Relaxed structures: SiO2

In SiO2, every Si atom was replaced by C, Ge or Sn. Each began in the structure of SiO2, and the atoms and the lattice relaxed within its symmetry.

SiO2 (I-42d), relaxed in RPBE (SIESTA):
{"group": "I-42d", "cell": {"a": 4.889, "c": 7.39}, "sites": [["O", "8d", 0.1208, 0.25, 0.125], ["Si", "4a", 0, 0, 0]]}

CO2 (I-42d), relaxed in r2SCAN (VASP):
{"group": "I-42d", "cell": {"a": 3.92, "c": 5.946}, "sites": [["C", "4a", 0, 0, 0], ["O", "8d", 0.1675, 0.25, 0.125]]}

CO2 (I-42d), relaxed in RPBE (SIESTA):
{"group": "I-42d", "cell": {"a": 3.997, "c": 6.027}, "sites": [["C", "4a", 0, 0, 0], ["O", "8d", 0.1649, 0.25, 0.125]]}

GeO2 (I-42d), relaxed in RPBE (SIESTA):
{"group": "I-42d", "cell": {"a": 5.137, "c": 7.703}, "sites": [["Ge", "4a", 0, 0, 0], ["O", "8d", 0.1587, 0.25, 0.125]]}

SnO2 (I-42d), relaxed in RPBE (SIESTA):
{"group": "I-42d", "cell": {"a": 5.776, "c": 8.248}, "sites": [["O", "8d", 0.1619, 0.25, 0.125], ["Sn", "4a", 0, 0, 0]]}
